Relaxed structures: Ga3Nb3N8

In Ga3Nb3N8, one Ga atom in 6 was replaced by Cd or In. All runs used one cell of 28 atoms, in which the atoms and the lattice relaxed.

Cd substituting for Ga in Ga3Nb3N8 (P-6), 1 in 6, spin-polarized, relaxed in LDA (VASP):
28
Lattice="0 0 -6.5564 8.4306 0.1242 0 -4.323 -7.3558 0" pbc="T T T"
Nb -1.516 -6.138 -4.916
Nb 1.763 -5.542 -4.89
N 5.382 -4.912 -4.914
N -0.072 -4.77 -4.916
Nb -0.308 -2.816 -4.901
N 1.456 -2.152 -4.892
N 5.556 0.066 -4.73
N -1.632 -7.161 -3.278
N 2.743 -5.081 -3.278
Ga 4.526 -4.273 -3.278
N 4.183 -2.44 -3.278
N -1.222 -2.249 -3.278
Ga 2.45 -1.77 -3.278
Ga 5.523 -1.155 -3.278
N 5.556 0.066 -1.827
Nb 1.763 -5.542 -1.666
Nb -0.308 -2.816 -1.656
N 1.456 -2.152 -1.665
Nb -1.516 -6.138 -1.64
N 5.382 -4.912 -1.642
N -0.072 -4.77 -1.641
N -1.603 -7.179 0
N 2.732 -5.275 0
Ga 4.473 -4.382 0
N 4.04 -2.587 0
N -1.066 -2.307 0
Ga 2.374 -1.795 0
Cd 5.461 -1.061 0

In substituting for Ga in Ga3Nb3N8 (P-6), 1 in 6, relaxed in LDA (VASP):
28
Lattice="0 0 -6.5794 8.4654 0.0354 0 -4.2635 -7.2416 0" pbc="T T T"
Nb -1.566 -6.087 -4.933
Nb 1.808 -5.422 -4.91
N 5.398 -4.933 -4.931
N -0.075 -4.773 -4.924
Nb -0.277 -2.812 -4.918
N 1.51 -2.253 -4.904
N 5.733 -0.002 -4.809
N -1.625 -7.104 -3.29
N 2.763 -4.972 -3.29
Ga 4.586 -4.215 -3.29
N 4.289 -2.409 -3.29
N -1.15 -2.224 -3.29
Ga 2.55 -1.844 -3.29
Ga 5.627 -1.171 -3.29
N 5.733 -0.002 -1.77
Nb 1.808 -5.422 -1.669
N -0.075 -4.773 -1.655
Nb -0.277 -2.812 -1.661
N 1.51 -2.253 -1.675
Nb -1.566 -6.087 -1.646
N 5.398 -4.933 -1.648
N -1.592 -7.127 0
N 2.737 -5.128 0
Ga 4.531 -4.319 0
N 4.126 -2.553 0
N -1.059 -2.254 0
Ga 2.448 -1.869 0
In 5.532 -1.137 0
